Computed properties of Cu3IrCd8 (Pm-3m)

Cu3IrCd8 was built from IrIn2 (Fm-3m) by replacing 75% of the Ir by Cu in an ordered pattern, then replacing In by Cd.

The DFT code relaxed the cell in r2SCAN, with the DFT code's soft PAW datasets, plane waves to 500 eV, Gaussian smearing of 0.1 eV. A copy was also relaxed with the hybrid HSE06 and PBEsol.

Computing times, on virtual CPUs of a shared AMD EPYC server
Method | k-points | One run
r2SCAN | 5×5×5 | 34 s on 1 CPU
PBEsol | 5×5×5 | 26 s on 1 CPU
r2SCAN+SOC | 5×5×5 | 51 s on 2 CPUs
HISS | 5×5×5 | 39 s on 8 CPUs
HSE06 | 5×5×5 | 44 s on 8 CPUs
One run is the wall time to compute the 12-atom cell from scratch, at fixed geometry with those k-points, plus any analysis of its bands, orbitals and charges, which differs between methods.

r2SCAN: This metal's shear constants change too much with the k-mesh or smearing to give. HSE06 tends to make a metal's bands too wide and its moments too large, so a GGA is often nearer to measurement. The density of states is a broadened average over interpolated bands, and can be 20% or more from the value at the Fermi level itself.

The crystal is cubic (Pm-3m). Its primitive cell in extended XYZ format, in Å:
12
Lattice="0 -6.2516 0 0 0 6.2516 -6.2516 0 0" pbc="T T T"
Cd -4.682 -4.696 1.556
Cd -1.57 -4.696 4.696
Cd -1.57 -1.556 1.556
Cd -4.682 -1.556 4.696
Cd -1.57 -1.556 4.696
Cd -4.682 -1.556 1.556
Cd -4.682 -4.696 4.696
Cd -1.57 -4.696 1.556
Cu 0 0 0
Cu -3.126 0 3.126
Cu -3.126 -3.126 0
Ir 0 -3.126 3.126

Property | Method and value
Formation energy (eV/atom) | r2SCAN gives 0.132, HSE06 gives 0.119, PBEsol gives 0.173
Volume per atom (Å³) | r2SCAN gives 20.36, HSE06 gives 21.02, PBEsol gives 19.83
Bulk modulus (GPa) | r2SCAN gives 71, HSE06 gives 60, PBEsol gives 76
Density of states within 0.4 eV of E_F (states/eV per atom) | r2SCAN gives 0.39, HSE06 gives 0.35, PBEsol gives 0.40

It has no band gap in r2SCAN. It has none in HISS or HSE06 either.

At 0 K, PBEsol finds no imaginary vibration at the zone centre. In r2SCAN it is unstable against its elements.